Ag2SnGeCl6 (R3)

This crystal was built from Li2PbGeCl6 (R3) by replacing Li by Ag, then replacing Pb by Sn.

We optimised the atoms and lattice with plane-wave r2SCAN in our DFT code, keeping the symmetry. We then ran the hybrid HSE06 (our DFT code) on the result. For comparison we relaxed it with PBEsol (our DFT code) and r2SCAN+rVV10+SOC (our DFT code).

Computing times, on virtual CPUs of a shared Intel Xeon server
Method | k-points | One run
r2SCAN (our DFT code) | 4×4×4 | 76 s on 1 CPU
PBEsol (our DFT code) | 4×4×4 | 50 s on 1 CPU
r2SCAN+rVV10+SOC (our DFT code) | 4×4×4 | 92 s on 2 CPUs
B3PW91 (VASP) | 3×3×3 | not given
HSE06 (our DFT code) | 3×3×3 | 59 s on 2 CPUs
HSE06+BSE (VASP) | 4×4×4 | not given
One run is the wall time to compute the 10-atom cell from scratch, at fixed geometry with those k-points, plus any analysis of its bands, orbitals and charges, which differs between methods. The time of a method with +BSE in its name includes its semilocal bands and screening, but not the run whose gap it borrows.

Property | r2SCAN | HSE06 | PBEsol | r2SCAN+rVV10+SOC
Band gap (eV) | 3.50 | 4.37 | 2.75 | 3.31
Formation energy (eV/atom) | −0.854 | n/a | −0.732 | −0.877
Volume per atom (Å³) | 29.03 | n/a | 26.20 | 27.02
Mean static permittivity | 7.6 | n/a | 14.6 | n/a
Bulk modulus (GPa) | n/a | n/a | 14 | n/a
Harmonic-mean electron mass (m_e) | 1.181 | n/a | 0.904 | 1.012
Mean electronic permittivity | 3.51 | n/a | 4.54 | n/a

In r2SCAN the gap is nearly direct; the valence edge is mainly Ag d and Cl p. Excitons were added by the Bethe-Salpeter equation (HSE06+BSE, in VASP), on r2SCAN bands moved rigidly to the gap of HSE06. In tests, such excitons' binding energies lay 10 to 90% above those of published calculations. The ions are held still. In a polar crystal their screening weakens the real binding, at times severalfold if it is well under 1 eV. The equation's k-mesh and limited bands can put its refractive index 5% off, or 10% near the absorption edge. HSE06's gap is often 1 to 3 eV too narrow in a wide-gap crystal, and about 1 eV in a thin film, which puts the excitons too low by as much, and an index up to 15% too high. In HSE06+BSE, the lowest direct exciton's binding energy is 1.00 eV, the lowest bright exciton's energy is 3.70 eV and the mean refractive index at 589 nm is 2.10. The binding energy counts from the smallest direct gap, and that exciton is dark or weak.

At 0 K, r2SCAN finds no imaginary vibration at the zone centre, though the machine-learned potential SevenNet-0 finds almost no stiffness against one strain.

The crystal is trigonal (R3). Its primitive cell in extended XYZ format, in Å:
10
Lattice="3.5975 2.077 6.4758 -3.5975 2.077 6.4758 0 -4.1541 6.4758" pbc="T T T"
Ag 0 0 0.155
Ag 0 0 10.172
Cl -0.836 2.299 11.086
Cl 2.409 -0.425 11.086
Cl -1.573 -1.874 11.086
Cl 0.596 -1.877 7.916
Cl -1.923 0.422 7.916
Cl 1.327 1.455 7.916
Ge 0 0 6.563
Sn 0 0 15.968

Ag has 6 Cl at 2.61 to 2.99 Å; Sn has 3 Cl at 2.58 Å; Ge has 3 Cl at 2.39 Å.